Relaxed structures: ScPd

In ScPd, one Pd atom in 16 was replaced by Cd, In or Au. All runs used one cell of 32 atoms, in which the atoms and the lattice relaxed.

ScPd (Pm-3m), relaxed in r2SCAN+SOC:
{"group": "Pm-3m", "cell": {"a": 3.295}, "sites": [["Pd", "1b", 0.5, 0.5, 0.5], ["Sc", "1a", 0, 0, 0]]}

Cd substituting for Pd in ScPd (Pm-3m), 1 in 16, relaxed in r2SCAN:
{"group": "Fm-3m", "cell": {"a": 13.231}, "sites": [["Cd", "4b", 0, 0, 0.5], ["Pd", "4a", 0, 0, 0], ["Pd", "8c", 0.25, 0.25, 0.25], ["Pd", "24d", 0, 0.25, 0.25], ["Pd", "24e", 0, 0, 0.252], ["Sc", "32f", 0.124, 0.124, 0.124], ["Sc", "32f", 0.1284, 0.1284, 0.3716]]}

Cd substituting for Pd in ScPd (Pm-3m), 1 in 16, relaxed in PBEsol:
{"group": "Fm-3m", "cell": {"a": 13.12}, "sites": [["Cd", "4b", 0, 0, 0.5], ["Pd", "4a", 0, 0, 0], ["Pd", "8c", 0.25, 0.25, 0.25], ["Pd", "24d", 0, 0.25, 0.25], ["Pd", "24e", 0, 0, 0.2516], ["Sc", "32f", 0.1241, 0.1241, 0.1241], ["Sc", "32f", 0.1283, 0.1283, 0.3717]]}

Cd substituting for Pd in ScPd (Pm-3m), 1 in 16, relaxed in r2SCAN+SOC:
{"group": "Fm-3m", "cell": {"a": 13.23}, "sites": [["Cd", "4b", 0, 0, 0.5], ["Pd", "4a", 0, 0, 0], ["Pd", "8c", 0.25, 0.25, 0.25], ["Pd", "24d", 0, 0.25, 0.25], ["Pd", "24e", 0, 0, 0.2519], ["Sc", "32f", 0.124, 0.124, 0.124], ["Sc", "32f", 0.1284, 0.1284, 0.3716]]}

In substituting for Pd in ScPd (Pm-3m), 1 in 16, relaxed in r2SCAN:
{"group": "Fm-3m", "cell": {"a": 13.244}, "sites": [["In", "4b", 0, 0, 0.5], ["Pd", "4a", 0, 0, 0], ["Pd", "8c", 0.25, 0.25, 0.25], ["Pd", "24d", 0, 0.25, 0.25], ["Pd", "24e", 0, 0, 0.2543], ["Sc", "32f", 0.1235, 0.1235, 0.1235], ["Sc", "32f", 0.1292, 0.1292, 0.3708]]}

In substituting for Pd in ScPd (Pm-3m), 1 in 16, relaxed in PBEsol:
{"group": "Fm-3m", "cell": {"a": 13.132}, "sites": [["In", "4b", 0, 0, 0.5], ["Pd", "4a", 0, 0, 0], ["Pd", "8c", 0.25, 0.25, 0.25], ["Pd", "24d", 0, 0.25, 0.25], ["Pd", "24e", 0, 0, 0.2539], ["Sc", "32f", 0.1236, 0.1236, 0.1236], ["Sc", "32f", 0.1291, 0.1291, 0.3709]]}

In substituting for Pd in ScPd (Pm-3m), 1 in 16, relaxed in r2SCAN+SOC:
{"group": "Fm-3m", "cell": {"a": 13.242}, "sites": [["In", "4b", 0, 0, 0.5], ["Pd", "4a", 0, 0, 0], ["Pd", "8c", 0.25, 0.25, 0.25], ["Pd", "24d", 0, 0.25, 0.25], ["Pd", "24e", 0, 0, 0.2542], ["Sc", "32f", 0.1235, 0.1235, 0.1235], ["Sc", "32f", 0.1291, 0.1291, 0.3709]]}

Au substituting for Pd in ScPd (Pm-3m), 1 in 16, relaxed in r2SCAN:
{"group": "Fm-3m", "cell": {"a": 13.203}, "sites": [["Au", "4b", 0, 0, 0.5], ["Pd", "4a", 0, 0, 0], ["Pd", "8c", 0.25, 0.25, 0.25], ["Pd", "24d", 0, 0.25, 0.25], ["Pd", "24e", 0, 0, 0.2485], ["Sc", "32f", 0.1246, 0.1246, 0.1246], ["Sc", "32f", 0.126, 0.126, 0.374]]}

Au substituting for Pd in ScPd (Pm-3m), 1 in 16, relaxed in PBEsol:
{"group": "Fm-3m", "cell": {"a": 13.093}, "sites": [["Au", "4b", 0, 0, 0.5], ["Pd", "4a", 0, 0, 0], ["Pd", "8c", 0.25, 0.25, 0.25], ["Pd", "24d", 0, 0.25, 0.25], ["Pd", "24e", 0, 0, 0.2487], ["Sc", "32f", 0.1246, 0.1246, 0.1246], ["Sc", "32f", 0.1261, 0.1261, 0.3739]]}

Au substituting for Pd in ScPd (Pm-3m), 1 in 16, relaxed in r2SCAN+SOC:
{"group": "Fm-3m", "cell": {"a": 13.199}, "sites": [["Au", "4b", 0, 0, 0.5], ["Pd", "4a", 0, 0, 0], ["Pd", "8c", 0.25, 0.25, 0.25], ["Pd", "24d", 0, 0.25, 0.25], ["Pd", "24e", 0, 0, 0.2485], ["Sc", "32f", 0.1247, 0.1247, 0.1247], ["Sc", "32f", 0.1259, 0.1259, 0.3741]]}
